Relaxed structures: InAlSb2

Films of InAlSb2 with (11-20) faces were cut to different thicknesses. Each has the bulk's composition, and bare surfaces. The in-plane lattice was held at the bulk's, and all atoms relaxed.

The (11-20) surface of InAlSb2 (P3m1), 4.5 Å film, relaxed in PBE (GPAW):
8
Lattice="7.4436 0 0 0 7.8252 0 0 0 15.2656" pbc="T T F"
Sb 2.554 6.616 6.109
Sb 6.467 1.212 6.322
In 3.835 0.995 7.339
Al 0.171 6.828 7.271
In 3.835 4.908 7.926
Al 0.171 2.916 7.994
Sb 6.467 5.124 8.943
Sb 2.554 2.703 9.156

The (11-20) surface of InAlSb2 (P3m1), 6.8 Å film, relaxed in PBE (GPAW):
12
Lattice="7.4436 0 0 0 7.8252 0 0 0 17.5311" pbc="T T F"
Sb 2.634 6.313 6.174
Sb 6.603 1.458 6.337
In 3.883 0.905 6.903
Al 0.206 6.942 7.064
Al 7.285 2.482 8.766
Sb 2.58 2.653 8.766
Sb 6.471 5.181 8.766
In 3.534 5.398 8.766
Al 0.206 6.942 10.467
In 3.883 0.905 10.628
Sb 6.603 1.458 11.194
Sb 2.634 6.313 11.357

The (11-20) surface of InAlSb2 (P3m1), 9.1 Å film, relaxed in PBE (GPAW):
16
Lattice="7.4436 0 0 0 7.8252 0 0 0 19.7967" pbc="T T F"
Sb 2.646 6.37 6.094
Sb 6.607 1.412 6.395
In 3.91 0.871 7.04
Al 0.273 6.94 7.146
In 3.615 5.314 8.574
Al 7.33 2.557 8.729
Sb 2.608 2.643 8.824
Sb 6.508 5.193 8.793
Sb 6.508 1.28 11.004
Sb 2.608 6.556 10.973
Al 7.33 6.47 11.068
In 3.615 1.401 11.223
Al 0.273 3.027 12.651
In 3.91 4.784 12.757
Sb 6.607 5.325 13.402
Sb 2.646 2.458 13.703
